Relaxed structures: YbIn3

The outermost plane of In on both faces of a (111) film of YbIn3 was replaced by Ga, Sn or Pb. The film has 12 atoms in its cell. They relaxed, at the in-plane lattice that an earlier step gave it.

A (111) film of YbIn3, about 8 Å thick, relaxed in PBEsol (VASP):
12
Lattice="6.4443 0 0 -3.2222 5.5809 0 0 0 18.2618" pbc="T T F"
Yb 3.222 1.86 6.434
In 0 1.839 6.458
In -1.63 4.662 6.458
In 1.63 4.662 6.458
In 1.611 0.93 9.131
In 4.833 0.93 9.131
Yb 0 3.721 9.131
In 3.222 3.721 9.131
Yb 0 0 11.828
In 3.222 0.022 11.803
In 1.63 2.78 11.803
In 4.814 2.78 11.803

A (111) film of YbIn3, about 8 Å thick, relaxed in LDA+SOC (our DFT code):
12
Lattice="6.4443 0 0 -3.2222 5.5809 0 0 0 18.2618" pbc="T T F"
In 0 1.835 6.49
In -1.633 4.663 6.49
In 1.633 4.663 6.49
Yb 3.222 1.86 6.565
In 1.611 0.93 9.131
In 4.833 0.93 9.131
Yb 0 3.721 9.131
In 3.222 3.721 9.131
Yb 0 0 11.697
In 3.222 0.025 11.772
In 1.633 2.778 11.772
In 4.812 2.778 11.772

A (111) film of YbIn3, about 8 Å thick, relaxed in r2SCAN (our DFT code):
12
Lattice="6.4443 0 0 -3.2222 5.5809 0 0 0 18.2618" pbc="T T F"
In 0 1.841 6.362
In -1.627 4.66 6.362
In 1.627 4.66 6.362
Yb 3.222 1.86 6.472
In 1.611 0.93 9.131
In 4.833 0.93 9.131
Yb 0 3.721 9.131
In 3.222 3.721 9.131
Yb 0 0 11.79
In 3.222 0.019 11.9
In 1.627 2.781 11.9
In 4.817 2.781 11.9

A (111) film of YbIn3, about 8 Å thick, relaxed in MS-B86bl (VASP):
12
Lattice="6.4443 0 0 -3.2222 5.5809 0 0 0 18.2618" pbc="T T F"
In 0 1.832 6.419
Yb 3.222 1.86 6.385
In -1.636 4.665 6.419
In 1.636 4.665 6.419
In 1.611 0.93 9.131
In 4.833 0.93 9.131
Yb 0 3.721 9.131
In 3.222 3.721 9.131
In 3.222 0.028 11.843
In 1.636 2.776 11.843
In 4.809 2.776 11.843
Yb 0 0 11.877

A (111) film of YbIn3, about 8 Å thick, with Ga for the outermost In, relaxed in PBEsol (VASP) (doubtful):
12
Lattice="6.4443 0 0 -3.2222 5.5809 0 0 0 18.4184" pbc="T T F"
Yb 3.222 1.86 6.544
Ga 0 1.654 6.84
Ga -1.789 4.754 6.84
Ga 1.789 4.754 6.84
In 1.611 0.93 9.209
In 4.833 0.93 9.209
Yb 0 3.721 9.209
In 3.222 3.721 9.209
Ga 3.222 0.206 11.578
Ga 1.789 2.688 11.578
Ga 4.655 2.688 11.578
Yb 0 0 11.874

A (111) film of YbIn3, about 8 Å thick, with Ga for the outermost In, relaxed in LDA+SOC (our DFT code):
12
Lattice="6.4443 0 0 -3.2222 5.5809 0 0 0 18.4184" pbc="T T F"
Yb 3.222 1.86 6.652
Ga 0 1.629 6.871
Ga -1.811 4.766 6.871
Ga 1.811 4.766 6.871
In 1.611 0.93 9.209
In 4.833 0.93 9.209
Yb 0 3.721 9.209
In 3.222 3.721 9.209
Ga 3.222 0.231 11.547
Ga 1.811 2.675 11.547
Ga 4.633 2.675 11.547
Yb 0 0 11.766

A (111) film of YbIn3, about 8 Å thick, with Ga for the outermost In, relaxed in r2SCAN (our DFT code):
12
Lattice="6.4443 0 0 -3.2222 5.5809 0 0 0 18.4184" pbc="T T F"
Yb 3.222 1.86 6.543
Ga 0 1.621 6.785
Ga -1.818 4.77 6.785
Ga 1.818 4.77 6.785
In 1.611 0.93 9.209
In 4.833 0.93 9.209
Yb 0 3.721 9.209
In 3.222 3.721 9.209
Ga 3.222 0.239 11.634
Ga 1.818 2.671 11.634
Ga 4.626 2.671 11.634
Yb 0 0 11.875

A (111) film of YbIn3, about 8 Å thick, with Ga for the outermost In, relaxed in MS-B86bl (VASP):
12
Lattice="6.4443 0 0 -3.2222 5.5809 0 0 0 18.4184" pbc="T T F"
Yb 3.222 1.86 6.502
Ga 0 1.69 6.854
Ga -1.759 4.736 6.854
Ga 1.759 4.736 6.854
In 1.611 0.93 9.209
In 4.833 0.93 9.209
Yb 0 3.721 9.209
In 3.222 3.721 9.209
Ga 3.222 0.17 11.564
Ga 1.759 2.705 11.564
Ga 4.686 2.705 11.564
Yb 0 0 11.917

A (111) film of YbIn3, about 8 Å thick, with Sn for the outermost In, relaxed in PBEsol (VASP) (doubtful):
12
Lattice="6.4443 0 0 -3.2222 5.5809 0 0 0 18.4184" pbc="T T F"
Sn 0 1.805 6.532
Yb 3.222 1.86 6.457
Sn -1.659 4.679 6.532
Sn 1.659 4.679 6.532
In 1.611 0.93 9.209
In 4.833 0.93 9.209
Yb 0 3.721 9.209
In 3.222 3.721 9.209
Sn 3.222 0.056 11.886
Sn 1.659 2.763 11.886
Sn 4.785 2.763 11.886
Yb 0 0 11.961

A (111) film of YbIn3, about 8 Å thick, with Sn for the outermost In, relaxed in LDA+SOC (our DFT code):
12
Lattice="6.4443 0 0 -3.2222 5.5809 0 0 0 18.4184" pbc="T T F"
Sn 0 1.81 6.578
Yb 3.222 1.86 6.594
Sn -1.654 4.676 6.578
Sn 1.654 4.676 6.578
In 1.611 0.93 9.209
In 4.833 0.93 9.209
Yb 0 3.721 9.209
In 3.222 3.721 9.209
Yb 0 0 11.825
Sn 3.222 0.05 11.841
Sn 1.654 2.766 11.841
Sn 4.79 2.766 11.841

A (111) film of YbIn3, about 8 Å thick, with Sn for the outermost In, relaxed in r2SCAN (our DFT code):
12
Lattice="6.4443 0 0 -3.2222 5.5809 0 0 0 18.4184" pbc="T T F"
Sn 0 1.822 6.488
Yb 3.222 1.86 6.48
Sn -1.645 4.67 6.488
Sn 1.645 4.67 6.488
In 1.611 0.93 9.209
In 4.833 0.93 9.209
Yb 0 3.721 9.209
In 3.222 3.721 9.209
Yb 0 0 11.938
Sn 3.222 0.039 11.931
Sn 1.645 2.771 11.931
Sn 4.8 2.771 11.931

A (111) film of YbIn3, about 8 Å thick, with Sn for the outermost In, relaxed in MS-B86bl (VASP):
12
Lattice="6.4443 0 0 -3.2222 5.5809 0 0 0 18.4184" pbc="T T F"
Yb 3.222 1.86 6.404
Sn 0 1.813 6.485
Sn -1.652 4.674 6.485
Sn 1.652 4.674 6.485
In 1.611 0.93 9.209
In 4.833 0.93 9.209
Yb 0 3.721 9.209
In 3.222 3.721 9.209
Sn 3.222 0.047 11.933
Sn 1.652 2.767 11.933
Sn 4.793 2.767 11.933
Yb 0 0 12.014

A (111) film of YbIn3, about 8 Å thick, with Pb for the outermost In, relaxed in PBEsol (VASP):
12
Lattice="6.4443 0 0 -3.2222 5.5809 0 0 0 18.4184" pbc="T T F"
Pb 0 1.846 6.426
Pb -1.623 4.658 6.426
Pb 1.623 4.658 6.426
Yb 3.222 1.86 6.485
In 1.611 0.93 9.209
In 4.833 0.93 9.209
Yb 0 3.721 9.209
In 3.222 3.721 9.209
Yb 0 0 11.933
Pb 3.222 0.014 11.992
Pb 1.623 2.783 11.992
Pb 4.821 2.783 11.992

A (111) film of YbIn3, about 8 Å thick, with Pb for the outermost In, relaxed in LDA+SOC (our DFT code):
12
Lattice="6.4443 0 0 -3.2222 5.5809 0 0 0 18.4184" pbc="T T F"
Pb 0 1.844 6.453
Pb -1.625 4.659 6.453
Pb 1.625 4.659 6.453
Yb 3.222 1.86 6.607
In 1.611 0.93 9.209
In 4.833 0.93 9.209
Yb 0 3.721 9.209
In 3.222 3.721 9.209
Yb 0 0 11.812
Pb 3.222 0.016 11.965
Pb 1.625 2.782 11.965
Pb 4.819 2.782 11.965

A (111) film of YbIn3, about 8 Å thick, with Pb for the outermost In, relaxed in r2SCAN (our DFT code):
12
Lattice="6.4443 0 0 -3.2222 5.5809 0 0 0 18.4184" pbc="T T F"
Pb 0 1.852 6.362
Pb -1.618 4.655 6.362
Pb 1.618 4.655 6.362
Yb 3.222 1.86 6.511
In 1.611 0.93 9.209
In 4.833 0.93 9.209
Yb 0 3.721 9.209
In 3.222 3.721 9.209
Yb 0 0 11.908
Pb 3.222 0.008 12.057
Pb 1.618 2.786 12.057
Pb 4.826 2.786 12.057

A (111) film of YbIn3, about 8 Å thick, with Pb for the outermost In, relaxed in MS-B86bl (VASP):
12
Lattice="6.4443 0 0 -3.2222 5.5809 0 0 0 18.4184" pbc="T T F"
Pb 0 1.845 6.387
Yb 3.222 1.86 6.442
Pb -1.624 4.658 6.387
Pb 1.624 4.658 6.387
In 1.611 0.93 9.209
In 4.833 0.93 9.209
Yb 0 3.721 9.209
In 3.222 3.721 9.209
Yb 0 0 11.976
Pb 3.222 0.015 12.031
Pb 1.624 2.783 12.031
Pb 4.82 2.783 12.031
